Computed properties of ScTa2Zn6 (P6/mmm)

ScTa2Zn6 was modelled from ScZr2Zn6 (P6/mmm) by replacing Zr by Ta.

Our DFT code relaxed the cell in r2SCAN, with our DFT code's soft PAW datasets, plane waves to 500 eV, Gaussian smearing of 0.1 eV. That geometry also served for the hybrid HSE06 (our DFT code). A copy was also relaxed with PBEsol (our DFT code).

Computing times, on virtual CPUs of a shared AMD EPYC server
Method | k-points | One run
r2SCAN (our DFT code) | 5×5×11 | 29 s on 1 CPU
PBEsol (our DFT code) | 5×5×11 | 17 s on 1 CPU
LAK (VASP) | 5×5×11 | not given
TM (VASP) | 5×5×11 | not given
HSE06 (our DFT code) | 5×5×10 | 1.7 min on 6 CPUs
One run is the wall time to compute the 9-atom cell from scratch, at fixed geometry with those k-points, plus any analysis of its bands, orbitals and charges, which differs between methods.

The resistivity is only the part that phonons cause in a perfect, ordered crystal, by the Boltzmann equation with harmonic phonons and no thermal expansion. In tests, half of 74 compounds measured 1.1 to 2 times r2SCAN's value, or 1.2 to 2.1 times PBEsol's, in part from their defects. A quarter measured more, carbides often several times as much, and a few about a third less than was computed. Spin-orbit coupling is left out, and can matter with Ta: in tests with Ta, W, Re, Ir and Pt, leaving it out put the resistivity 4 to 36% low. The mean over directions is the inverse of the mean conductivity, and is near a polycrystal's value. HSE06 tends to make a metal's bands too wide and its moments too large, so a GGA is often nearer to measurement. The density of states is a broadened average over interpolated bands, and can be 20% or more from the value at the Fermi level itself.

Hexagonal, P6/mmm (No. 191), with a = 7.354 Å, c = 2.980 Å
Sc 1a (0, 0, 0)
Zn 6k (0, 0.3360, 1/2)
Ta 2c (1/3, 2/3, 0)

Formation energy (eV/atom): r2SCAN gives −0.120, PBEsol gives −0.102
Volume per atom (Å³): r2SCAN gives 15.51, PBEsol gives 15.25
Resistivity from phonons at 300 K (mean over directions), in μΩ cm: PBEsol gives 57.7
Bulk modulus (GPa): PBEsol gives 135
Density of states at E_F (states/eV per atom): r2SCAN gives 0.54, HSE06 gives 0.42, PBEsol gives 0.59
Shear modulus (GPa): PBEsol gives 86

It has no band gap in r2SCAN, and the states at the Fermi level are mainly Ta d and Sc d. It has none in HSE06 either.

At 0 K, PBEsol finds no imaginary vibration in a supercell of 180 atoms.